Relaxed structures: HfZrN2

Films of HfZrN2 with (11-20) faces were cut to different thicknesses. Each has the bulk's composition, and bare surfaces. The in-plane lattice was held at the bulk's, and all atoms relaxed.

The (11-20) surface of HfZrN2 (P-6m2), 4.8 Å film, relaxed in PBE (VASP):
12
Lattice="5.4703 0 0 0 5.4928 0 0 0 16.1713" pbc="T T F"
N 0.006 0.917 6.613
N 2.729 0.917 6.613
Hf 1.368 2.456 6.615
Zr 4.103 4.865 6.556
Zr 4.103 1.889 8.086
N 0.011 3.665 8.086
N 2.724 3.665 8.086
Hf 1.368 5.426 8.086
N 0.006 0.917 9.558
N 2.729 0.917 9.558
Hf 1.368 2.456 9.556
Zr 4.103 4.865 9.615

The (11-20) surface of HfZrN2 (P-6m2), 6.3 Å film, relaxed in PBE (VASP):
16
Lattice="5.4703 0 0 0 5.4928 0 0 0 17.7569" pbc="T T F"
Zr 4.103 4.871 6.507
Hf 1.368 2.492 6.646
N 0 0.918 6.677
N 2.735 0.918 6.677
N 0.008 3.658 7.939
N 2.727 3.658 7.939
Zr 4.103 1.864 8.127
Hf 1.368 5.425 8.067
Zr 4.103 4.61 9.63
Hf 1.368 2.679 9.69
N 0.008 0.911 9.818
N 2.727 0.911 9.818
N 0 3.664 11.08
N 2.735 3.664 11.08
Hf 1.368 5.238 11.111
Zr 4.103 2.124 11.25

The (11-20) surface of HfZrN2 (P-6m2), 7.9 Å film, relaxed in PBE (VASP):
20
Lattice="5.4703 0 0 0 5.4928 0 0 0 19.3425" pbc="T T F"
Zr 4.103 4.861 6.507
Hf 1.368 2.496 6.638
N 2.737 0.921 6.653
N 5.469 0.921 6.653
N 0.01 3.661 7.995
N 2.725 3.661 7.995
Zr 4.103 1.855 8.097
Hf 1.368 5.455 8.078
N 0.022 0.904 9.671
N 2.713 0.904 9.671
Hf 1.368 2.701 9.671
Zr 4.103 4.588 9.671
Zr 4.103 1.855 11.246
N 0.01 3.661 11.348
N 2.725 3.661 11.348
Hf 1.368 5.455 11.265
N 2.737 0.921 12.69
N 5.469 0.921 12.69
Hf 1.368 2.496 12.704
Zr 4.103 4.861 12.835

The (11-20) surface of HfZrN2 (P-6m2), 9.5 Å film, relaxed in PBE (VASP):
24
Lattice="5.4703 0 0 0 5.4928 0 0 0 20.9282" pbc="T T F"
Zr 4.103 4.865 6.502
Hf 1.368 2.501 6.635
N 2.737 0.924 6.66
N 5.469 0.924 6.66
N 0.013 3.658 7.988
N 2.722 3.658 7.988
Zr 4.103 1.845 8.104
Hf 1.368 5.463 8.074
Zr 4.103 4.584 9.633
N 0.021 0.908 9.712
N 2.714 0.908 9.712
Hf 1.368 2.719 9.669
N 0.021 3.655 11.217
N 2.714 3.655 11.217
Zr 4.103 1.838 11.295
Hf 1.368 5.465 11.26
Zr 4.103 4.591 12.824
N 0.013 0.912 12.94
N 2.722 0.912 12.94
Hf 1.368 2.717 12.854
N 2.737 3.67 14.268
N 5.469 3.67 14.268
Hf 1.368 5.247 14.293
Zr 4.103 2.118 14.426
